Relaxed structures: Hf3Ti2Se7Te3

In Hf3Ti2Se7Te3, every Hf atom was replaced by V, Nb, Mo or Sn. Each began in the structure of Hf3Ti2Se7Te3, and the atoms and the lattice relaxed within its symmetry.

Hf3Ti2Se7Te3 (P3m1), relaxed in r2SCAN+rVV10 (VASP):
{"group": "P3m1", "cell": {"a": 3.741, "c": 31.788}, "sites": [["Hf", "1a", 0, 0, 0.1948], ["Hf", "1a", 0, 0, 0.4052], ["Hf", "1a", 0, 0, 0.9859], ["Se", "1b", "1/3", "2/3", 0.4543], ["Se", "1b", "1/3", "2/3", 0.6565], ["Se", "1b", "1/3", "2/3", 0.8425], ["Se", "1c", "2/3", "1/3", 0.147], ["Se", "1c", "2/3", "1/3", 0.356], ["Se", "1c", "2/3", "1/3", 0.7517], ["Se", "1c", "2/3", "1/3", 0.9384], ["Te", "1b", "1/3", "2/3", 0.0453], ["Te", "1b", "1/3", "2/3", 0.2539], ["Te", "1c", "2/3", "1/3", 0.5575], ["Ti", "1a", 0, 0, 0.6139], ["Ti", "1a", 0, 0, 0.797]]}

Hf3Ti2Se7Te3 (P3m1), relaxed in rev-vdW-DF2 (VASP):
{"group": "P3m1", "cell": {"a": 3.704, "c": 31.597}, "sites": [["Hf", "1a", 0, 0, 0.1949], ["Hf", "1a", 0, 0, 0.4055], ["Hf", "1a", 0, 0, 0.9858], ["Se", "1b", "1/3", "2/3", 0.456], ["Se", "1b", "1/3", "2/3", 0.6576], ["Se", "1b", "1/3", "2/3", 0.8434], ["Se", "1c", "2/3", "1/3", 0.1456], ["Se", "1c", "2/3", "1/3", 0.3548], ["Se", "1c", "2/3", "1/3", 0.7501], ["Se", "1c", "2/3", "1/3", 0.9367], ["Te", "1b", "1/3", "2/3", 0.0469], ["Te", "1b", "1/3", "2/3", 0.2559], ["Te", "1c", "2/3", "1/3", 0.5562], ["Ti", "1a", 0, 0, 0.6138], ["Ti", "1a", 0, 0, 0.7967]]}

V3Ti2Se7Te3 (P3m1), spin-polarized, relaxed in rev-vdW-DF2 (VASP):
{"group": "P3m1", "cell": {"a": 3.501, "c": 31.184}, "sites": [["Se", "1b", "1/3", "2/3", 0.4488], ["Se", "1b", "1/3", "2/3", 0.6583], ["Se", "1b", "1/3", "2/3", 0.8515], ["Se", "1c", "2/3", "1/3", 0.1475], ["Se", "1c", "2/3", "1/3", 0.3525], ["Se", "1c", "2/3", "1/3", 0.7517], ["Se", "1c", "2/3", "1/3", 0.9438], ["Te", "1b", "1/3", "2/3", 0.0481], ["Te", "1b", "1/3", "2/3", 0.2519], ["Te", "1c", "2/3", "1/3", 0.5496], ["Ti", "1a", 0, 0, 0.6104], ["Ti", "1a", 0, 0, 0.8015], ["V", "1a", 0, 0, 0.1938], ["V", "1a", 0, 0, 0.4007], ["V", "1a", 0, 0, 0.99]]}

Nb3Ti2Se7Te3 (P3m1), relaxed in rev-vdW-DF2 (VASP):
{"group": "P3m1", "cell": {"a": 3.547, "c": 31.791}, "sites": [["Nb", "1a", 0, 0, 0.1944], ["Nb", "1a", 0, 0, 0.404], ["Nb", "1a", 0, 0, 0.9878], ["Se", "1b", "1/3", "2/3", 0.4556], ["Se", "1b", "1/3", "2/3", 0.659], ["Se", "1b", "1/3", "2/3", 0.8473], ["Se", "1c", "2/3", "1/3", 0.1437], ["Se", "1c", "2/3", "1/3", 0.3524], ["Se", "1c", "2/3", "1/3", 0.7506], ["Se", "1c", "2/3", "1/3", 0.9371], ["Te", "1b", "1/3", "2/3", 0.0481], ["Te", "1b", "1/3", "2/3", 0.2548], ["Te", "1c", "2/3", "1/3", 0.5536], ["Ti", "1a", 0, 0, 0.6127], ["Ti", "1a", 0, 0, 0.7989]]}

Mo3Ti2Se7Te3 (P3m1), unstable to distortion according to a learned potential, relaxed in rev-vdW-DF2 (VASP):
{"group": "P3m1", "cell": {"a": 3.454, "c": 32.182}, "sites": [["Mo", "1a", 0, 0, 0.1953], ["Mo", "1a", 0, 0, 0.4042], ["Mo", "1a", 0, 0, 0.9872], ["Se", "1b", "1/3", "2/3", 0.4548], ["Se", "1b", "1/3", "2/3", 0.6592], ["Se", "1b", "1/3", "2/3", 0.8479], ["Se", "1c", "2/3", "1/3", 0.1456], ["Se", "1c", "2/3", "1/3", 0.3535], ["Se", "1c", "2/3", "1/3", 0.75], ["Se", "1c", "2/3", "1/3", 0.9375], ["Te", "1b", "1/3", "2/3", 0.0466], ["Te", "1b", "1/3", "2/3", 0.2548], ["Te", "1c", "2/3", "1/3", 0.5526], ["Ti", "1a", 0, 0, 0.612], ["Ti", "1a", 0, 0, 0.7989]]}

Sn3Ti2Se7Te3 (P3m1), relaxed in rev-vdW-DF2 (VASP) (doubtful: two programs disagree under rev-vdW-DF2):
{"group": "P3m1", "cell": {"a": 3.791, "c": 31.402}, "sites": [["Se", "1b", "1/3", "2/3", 0.4599], ["Se", "1b", "1/3", "2/3", 0.6572], ["Se", "1b", "1/3", "2/3", 0.8415], ["Se", "1c", "2/3", "1/3", 0.1419], ["Se", "1c", "2/3", "1/3", 0.3559], ["Se", "1c", "2/3", "1/3", 0.7501], ["Se", "1c", "2/3", "1/3", 0.9326], ["Sn", "1a", 0, 0, 0.1944], ["Sn", "1a", 0, 0, 0.4081], ["Sn", "1a", 0, 0, 0.9842], ["Te", "1b", "1/3", "2/3", 0.048], ["Te", "1b", "1/3", "2/3", 0.2578], ["Te", "1c", "2/3", "1/3", 0.5578], ["Ti", "1a", 0, 0, 0.6148], ["Ti", "1a", 0, 0, 0.7958]]}

V3Ti2Se7Te3 (P3m1), held on the lattice of Hf3Ti2Se7Te3, spin-polarized, relaxed in r2SCAN+rVV10 (VASP):
{"group": "P3m1", "cell": {"a": 3.741, "c": 31.787}, "sites": [["Se", "1b", "1/3", "2/3", 0.4426], ["Se", "1b", "1/3", "2/3", 0.647], ["Se", "1b", "1/3", "2/3", 0.846], ["Se", "1c", "2/3", "1/3", 0.1582], ["Se", "1c", "2/3", "1/3", 0.3548], ["Se", "1c", "2/3", "1/3", 0.7546], ["Se", "1c", "2/3", "1/3", 0.9518], ["Te", "1b", "1/3", "2/3", 0.0483], ["Te", "1b", "1/3", "2/3", 0.2545], ["Te", "1c", "2/3", "1/3", 0.5475], ["Ti", "1a", 0, 0, 0.6042], ["Ti", "1a", 0, 0, 0.8004], ["V", "1a", 0, 0, 0.1988], ["V", "1a", 0, 0, 0.399], ["V", "1a", 0, 0, 0.9922]]}

V3Ti2Se7Te3 (P3m1), held on the lattice of Hf3Ti2Se7Te3, spin-polarized, relaxed in rev-vdW-DF2 (VASP):
{"group": "P3m1", "cell": {"a": 3.704, "c": 31.595}, "sites": [["Se", "1b", "1/3", "2/3", 0.4438], ["Se", "1b", "1/3", "2/3", 0.6489], ["Se", "1b", "1/3", "2/3", 0.8471], ["Se", "1c", "2/3", "1/3", 0.1568], ["Se", "1c", "2/3", "1/3", 0.3539], ["Se", "1c", "2/3", "1/3", 0.7531], ["Se", "1c", "2/3", "1/3", 0.9506], ["Te", "1b", "1/3", "2/3", 0.0487], ["Te", "1b", "1/3", "2/3", 0.2548], ["Te", "1c", "2/3", "1/3", 0.5468], ["Ti", "1a", 0, 0, 0.6048], ["Ti", "1a", 0, 0, 0.8001], ["V", "1a", 0, 0, 0.1989], ["V", "1a", 0, 0, 0.399], ["V", "1a", 0, 0, 0.9926]]}
